Computed properties of TaRh (P4/nmm)

This crystal was modelled from TaPd (P4/nmm) by replacing Pd by Rh.

Method
Structure relaxed by r2SCAN in our DFT code. Relaxed separately: the hybrid HSE06 (our DFT code).

Computing times, on virtual CPUs of a shared AMD EPYC server
Method | k-points | One run
r2SCAN (our DFT code) | 11×11×6 | 34 s on 1 CPU
SCAN (VASP) | 11×11×6 | not given
HSE06 (our DFT code) | 9×9×5 | 2.2 min on 2 CPUs
HSE12s (our DFT code) | 9×9×5 | 2.1 min on 2 CPUs
One run is the wall time to compute the 4-atom cell from scratch, at fixed geometry with those k-points, plus any analysis of its bands, orbitals and charges, which differs between methods.

The plasma energy is the unscreened one, from the bands' slopes on the Fermi surface, which was sampled on a fine grid of its own, and not on the k-mesh. It is not the plasmon's energy, which is shifted by transitions between bands. Among metals that have been measured, Drude fits to optical data mostly come within 10% of such values for simple and noble metals. They are up to about 40% lower for transition metals and their compounds, and lower still for strongly correlated ones. The mean over directions is a root mean square, and can be far from the value in any one direction: here the values in the basal plane and along c differ by a factor of up to 1.7. Spin-orbit coupling can matter with Ta: in tests on metals with 5d elements, it lowered the plasma energy by 5% typically and 17% at most. The product ρλ of resistivity and mean free path follows from the Fermi surface alone, which was sampled on a fine grid of its own, and not on the k-mesh. It assumes one mean free path λ for all electrons, and gives neither ρ nor λ by itself. The smaller it is, the less resistivity a thin film's or wire's surfaces add. As a guide to real films it is rough: among metals that have been measured, fits to resistivity against thickness match it for some, and are larger for most, at times tenfold. The mean over directions is a harmonic one, and can be far from the value in any one direction: here the values in the basal plane and along c differ by a factor of up to 2.3. Spin-orbit coupling can matter with Ta: in tests on W and Pt, it raised ρλ by 10 to 25%. HSE06 tends to make a metal's bands too wide and its moments too large, so a GGA is often nearer to measurement.

Structure
{"space_group": "P4/nmm (No. 129, origin choice 1)", "abc_angstrom": [3.26, 3.26, 6.032], "angles": [90, 90, 90], "sites": [["Rh", "2c", 0, 0.5, 0.3565], ["Ta", "2c", 0.5, 0, 0.1521]]}

Properties
Method | Formation energy (eV/atom) | Volume per atom (Å³) | Drude plasma energy (mean over directions), in eV | Resistivity times mean free path, ρλ (mean over directions), in 10⁻¹⁶ Ω m²
r2SCAN | −0.449 | 16.03 | 5.53 | 8.4
HSE06 | −0.579 | 15.96 | n/a | n/a

It has no band gap in r2SCAN, and the states at the Fermi level are mainly Rh d and Ta d. It has none in HSE06 or HSE12s either.

Stability
At 0 K, the machine-learned potential PET-OMat-S finds no imaginary vibration in a supercell of 16 atoms.